Relaxed structures: Y2Pd3Ga4Al

One point defect at a time was put into Y2Pd3Ga4Al: Ga vacancy (site 1 of 3); Al-on-Ga antisite (site 1 of 3). The perfect cell has 30 atoms. Its lattice was held, and the atoms relaxed.

Y2Pd3Ga4Al (P-4m2), relaxed in r2SCAN (VASP):
{"group": "P-4m2", "cell": {"a": 4.119, "c": 10.837}, "sites": [["Al", "1b", 0.5, 0.5, 0], ["Ga", "1c", 0.5, 0.5, 0.5], ["Ga", "1d", 0, 0, 0.5], ["Ga", "2g", 0, 0.5, 0.142], ["Pd", "1a", 0, 0, 0], ["Pd", "2g", 0, 0.5, 0.367], ["Y", "2g", 0, 0.5, 0.748]]}

Y2Pd3Ga4Al (P-4m2), relaxed in PBEsol (GPAW) (doubtful: it relaxed to a cell whose proportions differ from the given one's by over 8%):
{"group": "P-4m2", "cell": {"a": 3.987, "c": 11.332}, "sites": [["Al", "1b", 0.5, 0.5, 0], ["Ga", "1c", 0.5, 0.5, 0.5], ["Ga", "1d", 0, 0, 0.5], ["Ga", "2g", 0, 0.5, 0.1434], ["Pd", "1a", 0, 0, 0], ["Pd", "2g", 0, 0.5, 0.3599], ["Y", "2g", 0, 0.5, 0.7495]]}

A neutral Ga vacancy (site 1 of 3) in Y2Pd3Ga4Al (P-4m2), 30-atom cell, relaxed in r2SCAN (VASP):
{"group": "C222", "cell": {"a": 5.826, "b": 17.477, "c": 10.837}, "sites": [["Al", "2b", 0, 0.5, 0], ["Al", "4g", 0, 0.1557, 0], ["Ga", "2d", 0, 0, 0.5], ["Ga", "4h", 0, 0.1626, 0.5], ["Ga", "4h", 0, 0.3267, 0.5], ["Ga", "4k", 0.25, 0.25, 0.13], ["Ga", "8l", 0.2432, 0.4202, 0.8441], ["Pd", "2a", 0, 0, 0], ["Pd", "4g", 0, 0.3424, 0], ["Pd", "4k", 0.25, 0.25, 0.3605], ["Pd", "8l", 0.1952, 0.4315, 0.6134], ["Y", "4k", 0.25, 0.25, 0.7556], ["Y", "8l", 0.2362, 0.0871, 0.2563]]}

A neutral Ga vacancy (site 1 of 3) in Y2Pd3Ga4Al (P-4m2), 30-atom cell, relaxed in PBEsol (GPAW) (doubtful: it relaxed to a cell whose proportions differ from the given one's by over 8%):
{"group": "C222", "cell": {"a": 5.638, "b": 16.913, "c": 11.332}, "sites": [["Al", "2b", 0, 0.5, 0], ["Al", "4g", 0, 0.1618, 0], ["Ga", "2d", 0, 0, 0.5], ["Ga", "4h", 0, 0.1622, 0.5], ["Ga", "4h", 0, 0.3308, 0.5], ["Ga", "4k", 0.25, 0.25, 0.1401], ["Ga", "8l", 0.2404, 0.4186, 0.849], ["Pd", "2a", 0, 0, 0], ["Pd", "4g", 0, 0.3365, 0], ["Pd", "4k", 0.25, 0.25, 0.3594], ["Pd", "8l", 0.2078, 0.4287, 0.6283], ["Y", "4k", 0.25, 0.25, 0.7475], ["Y", "8l", 0.2316, 0.0868, 0.2553]]}

A neutral Al-on-Ga antisite (site 1 of 3) in Y2Pd3Ga4Al (P-4m2), 30-atom cell, relaxed in r2SCAN (VASP):
{"group": "C222", "cell": {"a": 5.826, "b": 17.477, "c": 10.837}, "sites": [["Al", "2b", 0, 0.5, 0], ["Al", "2c", 0, 0.5, 0.5], ["Al", "4g", 0, 0.1669, 0], ["Ga", "2d", 0, 0, 0.5], ["Ga", "4h", 0, 0.1665, 0.5], ["Ga", "4h", 0, 0.3341, 0.5], ["Ga", "4k", 0.25, 0.25, 0.1425], ["Ga", "8l", 0.2495, 0.4166, 0.8582], ["Pd", "2a", 0, 0, 0], ["Pd", "4g", 0, 0.333, 0], ["Pd", "4k", 0.25, 0.25, 0.3676], ["Pd", "8l", 0.2481, 0.4174, 0.6328], ["Y", "4k", 0.25, 0.25, 0.7473], ["Y", "8l", 0.2494, 0.0834, 0.2508]]}

A neutral Al-on-Ga antisite (site 1 of 3) in Y2Pd3Ga4Al (P-4m2), 30-atom cell, relaxed in PBEsol (GPAW) (doubtful: it relaxed to a cell whose proportions differ from the given one's by over 8%):
{"group": "C222", "cell": {"a": 5.638, "b": 16.913, "c": 11.332}, "sites": [["Al", "2b", 0, 0.5, 0], ["Al", "2c", 0, 0.5, 0.5], ["Al", "4g", 0, 0.1665, 0], ["Ga", "2d", 0, 0, 0.5], ["Ga", "4h", 0, 0.1667, 0.5], ["Ga", "4h", 0, 0.3333, 0.5], ["Ga", "4k", 0.25, 0.25, 0.1431], ["Ga", "8l", 0.2494, 0.4167, 0.8564], ["Pd", "2a", 0, 0, 0], ["Pd", "4g", 0, 0.3334, 0], ["Pd", "4k", 0.25, 0.25, 0.3597], ["Pd", "8l", 0.2474, 0.4173, 0.6394], ["Y", "4k", 0.25, 0.25, 0.7494], ["Y", "8l", 0.2491, 0.0835, 0.2498]]}
